Relaxed structures: In2GaAlSb4

Biaxial strain was applied to In2GaAlSb4 in the (001) plane. Positive strain is tensile. Indices refer to the conventional cell of the ordered crystal (Fmm2). The atoms and the rest of the lattice relaxed, so that the only stress is the imposed one.

In2GaAlSb4 (Fmm2), -1.5% biaxial strain in the (001) plane, relaxed in PBE (VASP):
{"group": "Fmm2", "cell": {"a": 8.966, "b": 17.927, "c": 13.024}, "sites": [["Al", "8c", 0, 0.1179, 0.7446], ["Ga", "8d", 0.2497, 0, 0.4952], ["In", "8b", 0.25, 0.25, 0.4945], ["In", "8c", 0, 0.1246, 0.2447], ["Sb", "4a", 0, 0, 0.3801], ["Sb", "4a", 0, 0, 0.8752], ["Sb", "8c", 0, 0.2414, 0.8617], ["Sb", "16e", 0.2402, 0.1194, 0.6199]]}

In2GaAlSb4 (Fmm2), -0.75% biaxial strain in the (001) plane, relaxed in PBE (VASP):
{"group": "Fmm2", "cell": {"a": 9.034, "b": 18.063, "c": 12.932}, "sites": [["Al", "8c", 0, 0.1181, 0.7447], ["Ga", "8d", 0.2496, 0, 0.4952], ["In", "8b", 0.25, 0.25, 0.4945], ["In", "8c", 0, 0.1246, 0.2447], ["Sb", "4a", 0, 0, 0.38], ["Sb", "4a", 0, 0, 0.8751], ["Sb", "8c", 0, 0.2415, 0.8617], ["Sb", "16e", 0.2402, 0.1194, 0.6199]]}

In2GaAlSb4 (Fmm2), +0.75% biaxial strain in the (001) plane, relaxed in PBE (VASP):
{"group": "Fmm2", "cell": {"a": 9.171, "b": 18.336, "c": 12.726}, "sites": [["Al", "8c", 0, 0.1183, 0.7447], ["Ga", "8d", 0.2496, 0, 0.4953], ["In", "8b", 0.25, 0.25, 0.4944], ["In", "8c", 0, 0.1248, 0.2446], ["Sb", "4a", 0, 0, 0.3799], ["Sb", "4a", 0, 0, 0.875], ["Sb", "8c", 0, 0.2416, 0.8617], ["Sb", "16e", 0.2402, 0.1195, 0.6199]]}

In2GaAlSb4 (Fmm2), +1.5% biaxial strain in the (001) plane, relaxed in PBE (VASP):
{"group": "Fmm2", "cell": {"a": 9.239, "b": 18.473, "c": 12.633}, "sites": [["Al", "8c", 0, 0.1183, 0.7447], ["Ga", "8d", 0.2496, 0, 0.4954], ["In", "8b", 0.25, 0.25, 0.4943], ["In", "8c", 0, 0.1248, 0.2446], ["Sb", "4a", 0, 0, 0.3799], ["Sb", "4a", 0, 0, 0.8749], ["Sb", "8c", 0, 0.2416, 0.8616], ["Sb", "16e", 0.2402, 0.1196, 0.62]]}

In2GaAlSb4 (Fmm2), +1.5% biaxial strain in the (001) plane, other dimensions held, relaxed in PBE (VASP):
{"group": "Fmm2", "cell": {"a": 9.239, "b": 18.473, "c": 12.827}, "sites": [["Al", "8c", 0, 0.1184, 0.7447], ["Ga", "8d", 0.2494, 0, 0.4955], ["In", "8b", 0.25, 0.25, 0.4942], ["In", "8c", 0, 0.1247, 0.2446], ["Sb", "4a", 0, 0, 0.3799], ["Sb", "4a", 0, 0, 0.8747], ["Sb", "8c", 0, 0.2417, 0.8618], ["Sb", "16e", 0.2402, 0.1196, 0.62]]}
